Relaxed structures: ZrO2

Films of ZrO2 were cut with (001) or (100) faces. Each has the bulk's composition, and bare surfaces. The in-plane lattice was held at the bulk's, and all atoms relaxed.

The (001) surface of ZrO2 (P42/mnm), 8.1 Å film, relaxed in PBEsol (GPAW):
15
Lattice="4.84 0 0 0 4.84 0 0 0 19.4861" pbc="T T F"
O 3.827 1.013 6.539
O 1.013 3.827 6.539
Zr 2.42 2.42 6.703
Zr 0 0 7.986
O 1.485 1.485 8.126
O 3.355 3.355 8.126
O 3.894 0.946 9.743
Zr 2.42 2.42 9.743
O 0.946 3.894 9.743
O 1.485 1.485 11.36
O 3.355 3.355 11.36
Zr 0 0 11.501
Zr 2.42 2.42 12.783
O 3.827 1.013 12.947
O 1.013 3.827 12.947

The (100) surface of ZrO2 (P42/mnm), 9.7 Å film, relaxed in PBEsol (GPAW):
12
Lattice="4.84 0 0 0 3.2355 0 0 0 22.1667" pbc="T T F"
O 4.098 0 6.479
Zr 4.665 1.618 7.466
O 1.056 0 8.302
O 3.376 1.618 8.963
Zr 2.308 0 9.864
O 1.438 1.618 10.801
O 3.858 0 11.366
Zr 4.728 1.618 12.303
O 0.956 0 13.203
O 3.476 1.618 13.865
Zr 2.245 0 14.701
O 1.678 1.618 15.688
